Relaxed structures: In2Ga2SSe3

In In2Ga2SSe3, one S atom in 4 was replaced by P or Cl. All runs used one cell of 32 atoms, in which the atoms and the lattice relaxed.

P substituting for S in In2Ga2SSe3 (P3m1), 1 in 4, spin-polarized, relaxed in PBE+D3(BJ) (VASP):
{"group": "P3m1", "cell": {"a": 7.728, "c": 16.024}, "sites": [["Ga", "1a", 0, 0, 0.333], ["Ga", "1c", "2/3", "1/3", 0.8398], ["Ga", "3d", 0.0002, 0.5001, 0.3324], ["Ga", "3d", 0.1608, 0.3216, 0.8439], ["In", "1a", 0, 0, 0.1695], ["In", "1c", "2/3", "1/3", 0.676], ["In", "3d", 0.0004, 0.5002, 0.1685], ["In", "3d", 0.1674, 0.3347, 0.679], ["P", "1a", 0, 0, 0.9071], ["S", "3d", 0.0007, 0.5004, 0.8969], ["Se", "1a", 0, 0, 0.593], ["Se", "1c", "2/3", "1/3", 0.083], ["Se", "1c", "2/3", "1/3", 0.4034], ["Se", "3d", 0.0013, 0.5007, 0.5911], ["Se", "3d", 0.166, 0.332, 0.0829], ["Se", "3d", 0.1668, 0.3335, 0.4037]]}

Cl substituting for S in In2Ga2SSe3 (P3m1), 1 in 4, spin-polarized, relaxed in PBE+D3(BJ) (VASP):
{"group": "P3m1", "cell": {"a": 7.771, "c": 16.214}, "sites": [["Cl", "1a", 0, 0, 0.8907], ["Ga", "1a", 0, 0, 0.3335], ["Ga", "1c", "2/3", "1/3", 0.843], ["Ga", "3d", 0.0004, 0.5002, 0.3326], ["Ga", "3d", 0.1847, 0.3694, 0.8365], ["In", "1a", 0, 0, 0.1719], ["In", "1c", "2/3", "1/3", 0.6792], ["In", "3d", 0.0008, 0.5004, 0.1708], ["In", "3d", 0.1714, 0.3429, 0.6758], ["S", "3d", 0.0049, 0.5024, 0.9023], ["Se", "1a", 0, 0, 0.5984], ["Se", "1c", "2/3", "1/3", 0.0867], ["Se", "1c", "2/3", "1/3", 0.4021], ["Se", "3d", 0.1661, 0.3322, 0.0866], ["Se", "3d", 0.1669, 0.3337, 0.403], ["Se", "3d", 0.5026, 0.0051, 0.5905]]}
